Relaxed structures: WMo2S3Se3

In WMo2S3Se3, every W atom was replaced by Ti, Nb or Ta. Each began in the structure of WMo2S3Se3, and the atoms and the lattice relaxed within its symmetry.

WMo2S3Se3 (Cm), relaxed in r2SCAN+D3(BJ):
{"group": "Cm", "cell": {"a": 12.889, "b": 3.235, "c": 9.848, "beta": 122.34}, "sites": [["Mo", "2a", 0.1685, 0.5, 0.3365], ["Mo", "2a", 0.4952, 0.5, 0.9957], ["S", "2a", 0.1175, 0, 0.4728], ["S", "2a", 0.277, 0.5, 0.8001], ["S", "2a", 0.4949, 0.5, 0.7514], ["Se", "2a", 0.1685, 0.5, 0.08], ["Se", "2a", 0.343, 0, 0.4198], ["Se", "2a", 0.4381, 0, 0.141], ["W", "2a", 0.3332, 0, 0.6686]]}

WMo2S3Se3 (Cm), relaxed in rVV10:
{"group": "Cm", "cell": {"a": 12.967, "b": 3.287, "c": 9.965, "beta": 122.0}, "sites": [["Mo", "2a", 0.0052, 0, 0.0046], ["Mo", "2a", 0.3313, 0, 0.6633], ["S", "2a", 0.0043, 0, 0.2488], ["S", "2a", 0.2243, 0, 0.1999], ["S", "2a", 0.3833, 0.5, 0.527], ["Se", "2a", 0.0634, 0.5, 0.8586], ["Se", "2a", 0.1552, 0.5, 0.5802], ["Se", "2a", 0.3303, 0, 0.9205], ["W", "2a", 0.1668, 0.5, 0.3312]]}

WMo2S3Se3 (Cm), relaxed in HSE06+D3(BJ):
{"group": "Cm", "cell": {"a": 12.357, "b": 3.178, "c": 9.578, "beta": 121.48}, "sites": [["Mo", "2a", 0.0046, 0, 0.004], ["Mo", "2a", 0.3317, 0, 0.664], ["S", "2a", 0.2276, 0, 0.1981], ["S", "2a", 0.3876, 0.5, 0.5269], ["S", "2a", 0.5, 0.5, 0.2491], ["Se", "2a", 0.0665, 0.5, 0.8581], ["Se", "2a", 0.1523, 0.5, 0.5813], ["Se", "2a", 0.3268, 0, 0.9213], ["W", "2a", 0.1669, 0.5, 0.3312]]}

TiMo2S3Se3 (Cm), relaxed in r2SCAN+D3(BJ):
{"group": "Cm", "cell": {"a": 12.703, "b": 3.28, "c": 9.844, "beta": 121.02}, "sites": [["Mo", "2a", 0.3391, 0, 0.6801], ["Mo", "2a", 0.4996, 0.5, 0.9948], ["S", "2a", 0.0043, 0, 0.2455], ["S", "2a", 0.2196, 0, 0.1914], ["S", "2a", 0.3807, 0.5, 0.5312], ["Se", "2a", 0.067, 0.5, 0.8601], ["Se", "2a", 0.1614, 0.5, 0.5839], ["Se", "2a", 0.3294, 0, 0.9268], ["Ti", "2a", 0.163, 0.5, 0.3202]]}

TiMo2S3Se3 (Cm), relaxed in rVV10:
{"group": "Cm", "cell": {"a": 12.787, "b": 3.328, "c": 9.955, "beta": 120.67}, "sites": [["Mo", "2a", 0.1619, 0.5, 0.3211], ["Mo", "2a", 0.4998, 0.5, 0.0042], ["S", "2a", 0.1191, 0, 0.4697], ["S", "2a", 0.2791, 0.5, 0.8085], ["S", "2a", 0.4953, 0.5, 0.7533], ["Se", "2a", 0.1716, 0.5, 0.0725], ["Se", "2a", 0.3409, 0, 0.4163], ["Se", "2a", 0.4322, 0, 0.1409], ["Ti", "2a", 0.3362, 0, 0.6796]]}

TiMo2S3Se3 (Cm), relaxed in HSE06+D3(BJ):
{"group": "Cm", "cell": {"a": 12.218, "b": 3.221, "c": 9.577, "beta": 120.23}, "sites": [["Mo", "2a", 0.34, 0, 0.6821], ["Mo", "2a", 0.4996, 0.5, 0.9945], ["S", "2a", 0.2242, 0, 0.1908], ["S", "2a", 0.3838, 0.5, 0.5298], ["S", "2a", 0.4997, 0.5, 0.2469], ["Se", "2a", 0.0719, 0.5, 0.8589], ["Se", "2a", 0.1576, 0.5, 0.5842], ["Se", "2a", 0.3254, 0, 0.9289], ["Ti", "2a", 0.1616, 0.5, 0.318]]}

NbMo2S3Se3 (Cm), relaxed in r2SCAN+D3(BJ):
{"group": "Cm", "cell": {"a": 12.554, "b": 3.304, "c": 9.875, "beta": 120.71}, "sites": [["Mo", "2a", 0.0041, 0, 0.0035], ["Mo", "2a", 0.3338, 0, 0.6678], ["Nb", "2a", 0.1651, 0.5, 0.3265], ["S", "2a", 0.2239, 0, 0.1933], ["S", "2a", 0.3859, 0.5, 0.5325], ["S", "2a", 0.4992, 0.5, 0.2442], ["Se", "2a", 0.0642, 0.5, 0.8611], ["Se", "2a", 0.1576, 0.5, 0.5844], ["Se", "2a", 0.3303, 0, 0.9207]]}

NbMo2S3Se3 (Cm), relaxed in rVV10:
{"group": "Cm", "cell": {"a": 12.667, "b": 3.353, "c": 10.007, "beta": 120.58}, "sites": [["Mo", "2a", 0.0045, 0, 0.004], ["Mo", "2a", 0.3335, 0, 0.6673], ["Nb", "2a", 0.1653, 0.5, 0.3265], ["S", "2a", 0.2251, 0, 0.194], ["S", "2a", 0.3864, 0.5, 0.5323], ["S", "2a", 0.4988, 0.5, 0.2444], ["Se", "2a", 0.0655, 0.5, 0.861], ["Se", "2a", 0.1558, 0.5, 0.5838], ["Se", "2a", 0.3292, 0, 0.9208]]}

NbMo2S3Se3 (Cm), relaxed in HSE06+D3(BJ):
{"group": "Cm", "cell": {"a": 12.032, "b": 3.241, "c": 9.593, "beta": 119.82}, "sites": [["Mo", "2a", 0.1662, 0.5, 0.332], ["Mo", "2a", 0.4961, 0.5, 0.9968], ["Nb", "2a", 0.3349, 0, 0.6736], ["S", "2a", 0.0058, 0, 0.7545], ["S", "2a", 0.1093, 0, 0.4688], ["S", "2a", 0.2712, 0.5, 0.8081], ["Se", "2a", 0.1744, 0.5, 0.0777], ["Se", "2a", 0.3471, 0, 0.4147], ["Se", "2a", 0.4311, 0, 0.1399]]}

TaMo2S3Se3 (Cm), relaxed in r2SCAN+D3(BJ):
{"group": "Cm", "cell": {"a": 12.599, "b": 3.299, "c": 9.889, "beta": 120.92}, "sites": [["Mo", "2a", 0.0038, 0, 0.0027], ["Mo", "2a", 0.3337, 0, 0.6678], ["S", "2a", 0.0003, 0, 0.245], ["S", "2a", 0.224, 0, 0.1949], ["S", "2a", 0.385, 0.5, 0.5316], ["Se", "2a", 0.0639, 0.5, 0.861], ["Se", "2a", 0.1576, 0.5, 0.5837], ["Se", "2a", 0.3304, 0, 0.9203], ["Ta", "2a", 0.1653, 0.5, 0.3269]]}

TaMo2S3Se3 (Cm), relaxed in rVV10:
{"group": "Cm", "cell": {"a": 12.705, "b": 3.349, "c": 10.019, "beta": 120.77}, "sites": [["Mo", "2a", 0.1665, 0.5, 0.3325], ["Mo", "2a", 0.4959, 0.5, 0.9969], ["S", "2a", 0.0003, 0, 0.7549], ["S", "2a", 0.1143, 0, 0.4684], ["S", "2a", 0.2746, 0.5, 0.8046], ["Se", "2a", 0.1708, 0.5, 0.0797], ["Se", "2a", 0.3443, 0, 0.4168], ["Se", "2a", 0.4347, 0, 0.139], ["Ta", "2a", 0.3345, 0, 0.6731]]}

TaMo2S3Se3 (Cm), relaxed in HSE06+D3(BJ):
{"group": "Cm", "cell": {"a": 12.084, "b": 3.241, "c": 9.618, "beta": 120.01}, "sites": [["Mo", "2a", 0.0035, 0, 0.0023], ["Mo", "2a", 0.334, 0, 0.6684], ["S", "2a", 0.2286, 0, 0.1926], ["S", "2a", 0.3901, 0.5, 0.5312], ["S", "2a", 0.4949, 0.5, 0.2456], ["Se", "2a", 0.0686, 0.5, 0.8601], ["Se", "2a", 0.1533, 0.5, 0.5853], ["Se", "2a", 0.3258, 0, 0.9218], ["Ta", "2a", 0.1652, 0.5, 0.3266]]}
